Relaxed structures: TaVN2

Hydrostatic pressure was applied to TaVN2. The atoms and the lattice relaxed at each pressure.

TaVN2 (P-6m2), relaxed in LDA (ABINIT):
{"group": "P-6m2", "cell": {"a": 2.815, "c": 5.444}, "sites": [["N", "2i", "2/3", "1/3", 0.2359], ["Ta", "1b", 0, 0, 0.5], ["V", "1a", 0, 0, 0]]}

TaVN2 (P-6m2), relaxed in SCAN (VASP):
{"group": "P-6m2", "cell": {"a": 2.845, "c": 5.514}, "sites": [["N", "2i", "2/3", "1/3", 0.2362], ["Ta", "1b", 0, 0, 0.5], ["V", "1a", 0, 0, 0]]}

TaVN2 (P-6m2), at 3 GPa, relaxed in r2SCAN (VASP):
{"group": "P-6m2", "cell": {"a": 2.848, "c": 5.511}, "sites": [["N", "2i", "2/3", "1/3", 0.2359], ["Ta", "1b", 0, 0, 0.5], ["V", "1a", 0, 0, 0]]}

TaVN2 (P-6m2), at 3 GPa, relaxed in PBEsol (Quantum ESPRESSO):
{"group": "P-6m2", "cell": {"a": 2.829, "c": 5.477}, "sites": [["N", "2i", "2/3", "1/3", 0.235], ["Ta", "1b", 0, 0, 0.5], ["V", "1a", 0, 0, 0]]}

TaVN2 (P-6m2), at 3 GPa, relaxed in LDA (ABINIT):
{"group": "P-6m2", "cell": {"a": 2.807, "c": 5.432}, "sites": [["N", "2i", "2/3", "1/3", 0.2356], ["Ta", "1b", 0, 0, 0.5], ["V", "1a", 0, 0, 0]]}

TaVN2 (P-6m2), at 3 GPa, relaxed in SCAN (VASP):
{"group": "P-6m2", "cell": {"a": 2.836, "c": 5.5}, "sites": [["N", "2i", "2/3", "1/3", 0.2359], ["Ta", "1b", 0, 0, 0.5], ["V", "1a", 0, 0, 0]]}

TaVN2 (P-6m2), at 6 GPa, relaxed in r2SCAN (VASP):
{"group": "P-6m2", "cell": {"a": 2.84, "c": 5.499}, "sites": [["N", "2i", "2/3", "1/3", 0.2356], ["Ta", "1b", 0, 0, 0.5], ["V", "1a", 0, 0, 0]]}

TaVN2 (P-6m2), at 6 GPa, relaxed in PBEsol (Quantum ESPRESSO):
{"group": "P-6m2", "cell": {"a": 2.82, "c": 5.465}, "sites": [["N", "2i", "2/3", "1/3", 0.2348], ["Ta", "1b", 0, 0, 0.5], ["V", "1a", 0, 0, 0]]}

TaVN2 (P-6m2), at 6 GPa, relaxed in LDA (ABINIT):
{"group": "P-6m2", "cell": {"a": 2.799, "c": 5.421}, "sites": [["N", "2i", "2/3", "1/3", 0.2354], ["Ta", "1b", 0, 0, 0.5], ["V", "1a", 0, 0, 0]]}

TaVN2 (P-6m2), at 6 GPa, relaxed in SCAN (VASP):
{"group": "P-6m2", "cell": {"a": 2.828, "c": 5.488}, "sites": [["N", "2i", "2/3", "1/3", 0.2357], ["Ta", "1b", 0, 0, 0.5], ["V", "1a", 0, 0, 0]]}

TaVN2 (P-6m2), at 12 GPa, relaxed in r2SCAN (VASP):
{"group": "P-6m2", "cell": {"a": 2.824, "c": 5.475}, "sites": [["N", "2i", "2/3", "1/3", 0.2352], ["Ta", "1b", 0, 0, 0.5], ["V", "1a", 0, 0, 0]]}

TaVN2 (P-6m2), at 12 GPa, relaxed in PBEsol (Quantum ESPRESSO):
{"group": "P-6m2", "cell": {"a": 2.804, "c": 5.442}, "sites": [["N", "2i", "2/3", "1/3", 0.2343], ["Ta", "1b", 0, 0, 0.5], ["V", "1a", 0, 0, 0]]}

TaVN2 (P-6m2), at 12 GPa, relaxed in LDA (ABINIT):
{"group": "P-6m2", "cell": {"a": 2.784, "c": 5.399}, "sites": [["N", "2i", "2/3", "1/3", 0.235], ["Ta", "1b", 0, 0, 0.5], ["V", "1a", 0, 0, 0]]}

TaVN2 (P-6m2), at 12 GPa, relaxed in SCAN (VASP):
{"group": "P-6m2", "cell": {"a": 2.812, "c": 5.467}, "sites": [["N", "2i", "2/3", "1/3", 0.2353], ["Ta", "1b", 0, 0, 0.5], ["V", "1a", 0, 0, 0]]}
